Relaxed structures: TaIr

Films of TaIr with (001) faces were cut to different thicknesses. Each has the bulk's composition, and bare surfaces. The in-plane lattice was held at the bulk's, and all atoms relaxed.

The (001) surface of TaIr (Pmma), 4.8 Å film, relaxed in r2SCAN:
12
Lattice="13.7893 0 0 0 2.8579 0 0 0 17.353" pbc="T T F"
Ta 1.149 0 7.414
Ta 5.746 0 7.414
Ta 10.342 0 7.414
Ir 3.447 1.429 7.699
Ir 8.044 1.429 7.699
Ir 12.64 1.429 7.699
Ir 1.149 1.429 9.654
Ir 5.746 1.429 9.654
Ir 10.342 1.429 9.654
Ta 3.447 0 9.939
Ta 8.044 0 9.939
Ta 12.64 0 9.939

The (001) surface of TaIr (Pmma), 4.8 Å film, relaxed in PBEsol:
12
Lattice="13.7124 0 0 0 2.8426 0 0 0 17.353" pbc="T T F"
Ta 1.143 0 7.405
Ta 5.714 0 7.405
Ta 10.284 0 7.405
Ir 3.428 1.421 7.705
Ir 7.999 1.421 7.705
Ir 12.57 1.421 7.705
Ir 1.143 1.421 9.648
Ir 5.714 1.421 9.648
Ir 10.284 1.421 9.648
Ta 3.428 0 9.948
Ta 7.999 0 9.948
Ta 12.57 0 9.948

The (001) surface of TaIr (Pmma), 9.6 Å film, relaxed in r2SCAN:
24
Lattice="13.7893 0 0 0 2.8579 0 0 0 22.1618" pbc="T T F"
Ta 1.149 0 7.305
Ta 5.746 0 7.305
Ta 10.342 0 7.309
Ir 3.447 1.429 7.706
Ir 8.044 1.429 7.709
Ir 12.64 1.429 7.709
Ir 1.15 1.429 9.576
Ir 5.745 1.429 9.576
Ir 10.342 1.429 9.577
Ta 3.447 0 10.032
Ta 8.043 0 10.037
Ta 12.641 0 10.037
Ta 1.149 0 12.125
Ta 5.746 0 12.125
Ta 10.342 0 12.13
Ir 3.447 1.429 12.585
Ir 8.044 1.429 12.586
Ir 12.64 1.429 12.586
Ir 1.149 1.429 14.453
Ir 5.746 1.429 14.453
Ir 10.342 1.429 14.456
Ta 3.447 0 14.853
Ta 8.043 0 14.856
Ta 12.641 0 14.856

The (001) surface of TaIr (Pmma), 9.6 Å film, relaxed in PBEsol:
24
Lattice="13.7124 0 0 0 2.8426 0 0 0 22.1618" pbc="T T F"
Ta 1.143 0 7.317
Ta 5.713 0 7.317
Ta 10.284 0 7.318
Ir 3.428 1.421 7.724
Ir 7.999 1.421 7.725
Ir 12.57 1.421 7.725
Ir 1.143 1.421 9.586
Ir 5.713 1.421 9.586
Ir 10.284 1.421 9.586
Ta 3.428 0 10.053
Ta 7.999 0 10.054
Ta 12.57 0 10.054
Ta 1.142 0 12.108
Ta 5.714 0 12.108
Ta 10.284 0 12.109
Ir 3.428 1.421 12.575
Ir 7.999 1.421 12.576
Ir 12.57 1.421 12.576
Ir 1.143 1.421 14.437
Ir 5.714 1.421 14.437
Ir 10.284 1.421 14.438
Ta 3.428 0 14.844
Ta 7.999 0 14.845
Ta 12.57 0 14.845

The (001) surface of TaIr (Pmma), 14.4 Å film, relaxed in r2SCAN:
36
Lattice="13.7893 0 0 0 2.8579 0 0 0 26.9707" pbc="T T F"
Ta 10.342 0 6.762
Ir 7.989 1.429 7.313
Ir 12.695 1.429 7.313
Ta 1.243 0 7.725
Ta 5.652 0 7.725
Ir 3.447 1.429 8.316
Ir 10.342 1.429 9.022
Ta 8.084 0 9.581
Ta 12.599 0 9.581
Ir 1.103 1.429 10.074
Ir 5.792 1.429 10.074
Ta 3.447 0 10.67
Ta 10.342 0 11.513
Ir 8.031 1.429 11.98
Ir 12.653 1.429 11.98
Ta 1.179 0 12.559
Ta 5.716 0 12.559
Ir 3.447 1.429 13.153
Ir 10.342 1.429 13.818
Ta 8.073 0 14.411
Ta 12.611 0 14.411
Ir 1.136 1.429 14.991
Ir 5.758 1.429 14.991
Ta 3.447 0 15.458
Ta 10.342 0 16.3
Ir 7.998 1.429 16.897
Ir 12.686 1.429 16.897
Ta 1.19 0 17.39
Ta 5.705 0 17.39
Ir 3.447 1.429 17.948
Ir 10.342 1.429 18.655
Ta 8.137 0 19.245
Ta 12.547 0 19.245
Ir 1.094 1.429 19.658
Ir 5.801 1.429 19.658
Ta 3.447 0 20.209

The (001) surface of TaIr (Pmma), 14.4 Å film, relaxed in PBEsol:
36
Lattice="13.7124 0 0 0 2.8426 0 0 0 26.9707" pbc="T T F"
Ta 10.284 0 6.734
Ir 7.962 1.421 7.29
Ir 12.607 1.421 7.29
Ta 1.213 0 7.791
Ta 5.643 0 7.791
Ir 3.428 1.421 8.377
Ir 10.284 1.421 8.991
Ta 8.039 0 9.572
Ta 12.53 0 9.572
Ir 1.103 1.421 10.135
Ir 5.753 1.421 10.135
Ta 3.428 0 10.719
Ta 10.284 0 11.446
Ir 7.978 1.421 11.977
Ir 12.59 1.421 11.977
Ta 1.18 0 12.588
Ta 5.676 0 12.588
Ir 3.428 1.421 13.205
Ir 10.284 1.421 13.766
Ta 8.036 0 14.382
Ta 12.532 0 14.382
Ir 1.122 1.421 14.994
Ir 5.734 1.421 14.994
Ta 3.428 0 15.525
Ta 10.284 0 16.252
Ir 7.959 1.421 16.835
Ir 12.61 1.421 16.835
Ta 1.183 0 17.398
Ta 5.674 0 17.398
Ir 3.428 1.421 17.979
Ir 10.284 1.421 18.594
Ta 8.069 0 19.179
Ta 12.499 0 19.179
Ir 1.105 1.421 19.68
Ir 5.751 1.421 19.68
Ta 3.428 0 20.236
